Relaxed structures: SnTaVS6

In a sheet of SnTaVS6, every Sn atom was replaced by Ge, Pd, Pt or Pb. Each began in the structure of SnTaVS6, and the atoms and the in-plane lattice relaxed within its symmetry.

A sheet of SnTaVS6, spin-polarized, relaxed in LDA (Quantum ESPRESSO):
9
Lattice="6.0339 0 0 -3.0169 5.2255 0 0 0 15.8499" pbc="T T F"
S 4.047 0.144 6.519
S 1.118 1.649 6.519
S 3.886 3.433 6.519
Ta 0 0 7.925
V 3.017 1.742 7.925
Sn 0 3.484 7.925
S 1.987 0.144 9.331
S 4.916 1.649 9.331
S 2.148 3.433 9.331

A sheet of GeTaVS6, relaxed in LDA (Quantum ESPRESSO):
9
Lattice="5.8928 0 0 -2.9464 5.1033 0 0 0 15.8041" pbc="T T F"
S 3.892 0.053 6.529
S 1.047 1.706 6.529
S 3.901 3.344 6.529
Ta 0 0 7.902
V 2.946 1.701 7.902
Ge 0 3.402 7.902
S 2.001 0.053 9.275
S 4.846 1.706 9.275
S 1.992 3.344 9.275

A sheet of PdTaVS6, spin-polarized, unstable to distortion according to a learned potential, relaxed in LDA (Quantum ESPRESSO):
9
Lattice="5.7369 0 0 -2.8684 4.9683 0 0 0 15.8736" pbc="T T F"
S 3.773 0.025 6.507
S 1.003 1.688 6.507
S 3.829 3.255 6.507
Ta 0 0 7.937
V 2.868 1.656 7.937
Pd 0 3.312 7.937
S 1.964 0.025 9.366
S 4.733 1.688 9.366
S 1.908 3.255 9.366

A sheet of PtTaVS6, spin-polarized, unstable to distortion according to a learned potential, relaxed in LDA (Quantum ESPRESSO):
9
Lattice="5.743 0 0 -2.8715 4.9736 0 0 0 15.8626" pbc="T T F"
S 3.774 0.01 6.497
S 0.993 1.7 6.497
S 3.848 3.264 6.497
Ta 0 0 7.931
V 2.872 1.658 7.931
Pt 0 3.316 7.931
S 1.969 0.01 9.366
S 4.75 1.7 9.366
S 1.895 3.264 9.366

A sheet of PbTaVS6, unstable to distortion according to a learned potential, relaxed in LDA (Quantum ESPRESSO):
9
Lattice="6.2158 0 0 -3.1079 5.383 0 0 0 15.8992" pbc="T T F"
S 4.283 0.361 6.533
S 1.279 1.494 6.533
S 3.762 3.528 6.533
Ta 0 0 7.95
V 3.108 1.794 7.95
Pb 0 3.589 7.95
S 1.933 0.361 9.367
S 4.937 1.494 9.367
S 2.454 3.528 9.367

A sheet of GeTaVS6, held on the lattice of SnTaVS6, relaxed in LDA (Quantum ESPRESSO):
9
Lattice="6.0348 0 0 -3.0174 5.2263 0 0 0 15.8499" pbc="T T F"
S 3.996 0.069 6.587
S 1.079 1.731 6.587
S 3.977 3.426 6.587
Ta 0 0 7.925
V 3.017 1.742 7.925
Ge 0 3.484 7.925
S 2.039 0.069 9.263
S 4.956 1.731 9.263
S 2.058 3.426 9.263
